Relaxed structures: TaNbN

One point defect at a time was put into TaNbN: B interstitial; H interstitial. The perfect cell has 27 atoms. Its lattice was held, and the atoms relaxed.

TaNbN (P31m), relaxed in PBE (VASP):
{"group": "P31m", "cell": {"a": 5.313, "c": 4.975}, "sites": [["N", "1a", 0, 0, 0.9998], ["N", "2b", "1/3", "2/3", 0.5014], ["Nb", "3c", 0, 0.667, 0.2477], ["Ta", "3c", 0, 0.3329, 0.7514]]}

A neutral B interstitial in TaNbN (P31m), 27-atom cell, relaxed in PBE (VASP):
{"group": "R3m", "cell": {"a": 9.202, "c": 14.925}, "sites": [["B", "3a", 0, 0, 0.1662], ["N", "3a", 0, 0, 0.3407], ["N", "3a", 0, 0, 0.6666], ["N", "3a", 0, 0, 0.9927], ["N", "18c", 0.0005, 0.3325, 0.1672], ["Nb", "9b", 0.1106, 0.2211, 0.7488], ["Nb", "9b", 0.1109, 0.2218, 0.0805], ["Nb", "9b", 0.1111, 0.2222, 0.4172], ["Ta", "9b", 0.2215, 0.1108, 0.2523], ["Ta", "9b", 0.2218, 0.1109, 0.5848], ["Ta", "9b", 0.2221, 0.4442, 0.582]]}

A neutral H interstitial in TaNbN (P31m), 27-atom cell, relaxed in PBE (VASP):
{"group": "R3m", "cell": {"a": 9.202, "c": 14.925}, "sites": [["H", "3a", 0, 0, 0.1675], ["N", "3a", 0, 0, 0.335], ["N", "3a", 0, 0, 0.6665], ["N", "3a", 0, 0, 0.9982], ["N", "18c", 0, 0.3335, 0.167], ["Nb", "9b", 0.1106, 0.2211, 0.0825], ["Nb", "9b", 0.1108, 0.2217, 0.7488], ["Nb", "9b", 0.1111, 0.2221, 0.4159], ["Ta", "9b", 0.2219, 0.1109, 0.5841], ["Ta", "9b", 0.2221, 0.111, 0.2507], ["Ta", "9b", 0.2222, 0.4444, 0.5837]]}
